Relaxed structures: MgZnO2

The amount of Al in strained MgZnO2 was varied, by putting it in place of one Zn atom in cells of 32 and 16 atoms. In each cell the atoms and the lattice normal to the strained plane relaxed.

MgZnO2 (Pmma), under +2% of biaxial strain in the (100) plane ({0001} on the underlying hexagonal axes), relaxed in PBE+D3(BJ) (VASP):
{"group": "Pmma", "cell": {"a": 4.242, "b": 3.559, "c": 6.126}, "sites": [["Mg", "2f", 0.25, 0.5, 0.6702], ["O", "2e", 0.25, 0, 0.8304], ["O", "2f", 0.25, 0.5, 0.3371], ["Zn", "2e", 0.25, 0, 0.1666]]}

Al substituting for Zn in MgZnO2 (Pmma), under +2% of biaxial strain in the (100) plane ({0001} on the underlying hexagonal axes), 12.5% Al, relaxed in PBE+D3(BJ) (VASP):
{"group": "Fmm2", "cell": {"a": 8.475, "b": 14.238, "c": 12.252}, "sites": [["Al", "4a", 0, 0, 0.7904], ["Mg", "8c", 0, 0.1239, 0.0384], ["Mg", "8c", 0, 0.124, 0.5411], ["Mg", "16e", 0.2478, 0.1246, 0.2099], ["O", "4a", 0, 0, 0.4564], ["O", "4a", 0, 0, 0.9439], ["O", "8b", 0.25, 0.25, 0.2877], ["O", "8c", 0, 0.1131, 0.712], ["O", "8c", 0, 0.1212, 0.2071], ["O", "8c", 0, 0.2497, 0.462], ["O", "8d", 0.2285, 0, 0.79], ["O", "16e", 0.2498, 0.1236, 0.0446], ["Zn", "4a", 0, 0, 0.2922], ["Zn", "8b", 0.25, 0.25, 0.4591], ["Zn", "8c", 0, 0.2498, 0.2936], ["Zn", "8d", 0.2478, 0, 0.4586]]}

Al substituting for Zn in MgZnO2 (Pmma), under +2% of biaxial strain in the (100) plane ({0001} on the underlying hexagonal axes), 25% Al, relaxed in PBE+D3(BJ) (VASP):
16
Lattice="3.5594 0 -4.2403 3.5594 0 4.2403 3.5594 -6.1261 0" pbc="T T T"
O 3.559 -1.05 -3.358
Zn 7.119 -5.09 -3.16
O 5.339 -4.037 -3.18
Mg 5.339 -2.017 -3.18
O 7.119 -5.113 -1.06
Mg 5.338 -4.112 -1.06
O 5.488 -1.985 -1.06
Zn 3.559 -1.02 -1.06
Zn 7.119 -5.09 1.04
O 5.339 -4.037 1.06
Mg 5.339 -2.017 1.06
O 3.559 -1.05 1.238
O 7.119 -5.27 3.18
Mg 5.34 -4.112 3.18
O 5.191 -1.985 3.18
Al 3.559 -1.024 3.18
